Computed properties of YAl6InN8 (C2/m)

YAl6InN8 was built from YSc6InN8 (C2/m; itself made from YSc3N4 by substitution) by replacing Sc by Al.

Method
We optimised the atoms and lattice with plane-wave PBE in Quantum ESPRESSO, keeping the symmetry. We then ran the hybrid HSE06 (VASP) and LDA (VASP) on the result. For comparison we relaxed it with the machine-learned potential SevenNet-0.

Computing times, on virtual CPUs of a shared server
Method | k-points | One run
PBE (Quantum ESPRESSO) | 6×6×3 | 3 min on 8 CPUs
LDA (VASP) | 6×6×3 | not given
HSE06 (VASP) | 3×3×2 | not given
SevenNet-0 | n/a | under 1 s on 1 CPU
One run is the wall time to compute the 16-atom cell from scratch, at fixed geometry with those k-points, plus any analysis of its bands, orbitals and charges, which differs between methods.

A machine-learned potential finds that this structure, once disturbed, distorts and gains at least 80 meV per atom.

Structure
Monoclinic, C2/m (No. 12), with a = 9.457 Å, b = 4.420 Å, c = 8.683 Å, β = 117.3°
N 2b (0, 1/2, 0), 4i (0.270, 0, 0.139), 4i (0.002, 0, 0.745), 4i (0.270, 0, 0.633), 2d (0, 1/2, 1/2)
Al 4i (0.749, 0, 0.130), 4i (0.499, 0, 0.254), 4i (0.252, 0, 0.380)
Y 2a (0, 0, 0)
In 2c (0, 0, 1/2)

Y has 6 N at 2.21 to 2.27 Å; Al has 6 N at 1.92 to 2.26 Å; In has 6 N at 2.12 to 2.27 Å.

Stability
At 0 K, SevenNet-0 finds it unstable, with imaginary vibration at the zone centre (down to 263i cm⁻¹).

Properties
Property | Method and value
Band gap (eV) | PBE gives 2.31, HSE06 gives 3.46, LDA gives 2.14
Formation energy (eV/atom) | PBE gives −0.855, SevenNet-0 gives −0.878
Volume per atom (Å³) | PBE gives 10.08, SevenNet-0 gives 10.60
Harmonic-mean electron mass (m_e) | LDA gives 0.337

In PBE the valence edge is mainly N p; the conduction edge is mainly Al s.